Crystal record: NiCu2Al2 (Cm)

The starting structure is that of Cu (Fm-3m), with 2/5 of the Cu replaced by Al and 1/5 of the Cu replaced by Ni in one ordered arrangement.

How was it computed?
r2SCAN: meta-GGA DFT (our DFT code), gave the structure
PBEsol: plane-wave DFT (our DFT code), relaxed for itself
MACE-MPA-0: machine-learned potential, relaxed for itself
HISS: hybrid DFT (our DFT code), at the r2SCAN geometry

Computing times, on virtual CPUs of a shared AMD EPYC server
Method | k-points | One run
r2SCAN (our DFT code) | 12×12×12 | 3.6 min on 2 CPUs
r2SCAN (VASP) | 12×12×12 | not given
PBEsol (our DFT code) | 12×12×12 | 2.7 min on 1 CPU
r2SCAN+rVV10 (our DFT code) | 12×12×12 | 2.4 min on 1 CPU
HSE06 (our DFT code) | 11×11×11 | 3.8 min on 8 CPUs
HISS (our DFT code) | 11×11×11 | 3.7 min on 8 CPUs
MACE-MPA-0 | n/a | under 1 s on 1 CPU
One run is the wall time to compute the 5-atom cell from scratch, at fixed geometry with those k-points, plus any analysis of its bands, orbitals and charges, which differs between methods.

The properties listed below are for a state with no moment on Ni. HISS tends to make a metal's bands too wide and its moments too large, so a GGA is often nearer to measurement. HISS is a doubly range-separated hybrid on PBE, with exact exchange only at middle range. The density of states is a broadened average over interpolated bands, and can be 20% or more from the value at the Fermi level itself.

Where are the atoms?
The crystal is monoclinic (Cm). Its primitive cell in extended XYZ format, in Å:
5
Lattice="0 -3.506 0 -4.2037 1.753 0.4907 -0.5195 1.753 -4.0829" pbc="T T T"
Al -4.64 0 -3.522
Al -1.852 -1.753 -0.736
Ni -3.636 0 -1.16
Cu -2.897 1.753 -2.986
Cu -1.145 0 -2.373

What does the calculation predict?
Property | r2SCAN | PBEsol | MACE-MPA-0 | HISS
Formation energy (eV/atom) | −0.330 | −0.332 | −0.314 | n/a
Volume per atom (Å³) | 12.21 | 12.16 | 12.50 | n/a
Bulk modulus (GPa) | n/a | 151 | 132 | n/a
Density of states at E_F (states/eV per atom) | 0.27 | 0.28 | n/a | 0.21
Shear modulus (GPa) | n/a | 50 | 49 | n/a
Debye temperature from elasticity (K) | n/a | 403 | 400 | n/a

It has no band gap in r2SCAN. It has none in HSE06 or HISS either. The force field EAM disagrees on the shear modulus, giving 23 GPa.

What is known of its stability?
At 0 K, PBEsol finds no imaginary vibration at the zone centre.